Relaxed structures: Te

Hydrostatic pressure was applied to Te. The atoms and the lattice relaxed at each pressure.

Te (P3221), at 0.5 GPa, relaxed in PBE+D3(BJ) (VASP):
{"group": "P3_221", "cell": {"a": 4.28, "c": 5.975}, "sites": [["Te", "3a", 0, 0.2879, "1/3"]]}

Te (P3221), at 1 GPa, relaxed in PBE+D3(BJ) (VASP):
{"group": "P3_221", "cell": {"a": 4.253, "c": 5.974}, "sites": [["Te", "3a", 0, 0.29, "1/3"]]}

Te (P3221), at 1.5 GPa, relaxed in PBE+D3(BJ) (VASP):
{"group": "P3_221", "cell": {"a": 4.228, "c": 5.974}, "sites": [["Te", "3a", 0, 0.2919, "1/3"]]}
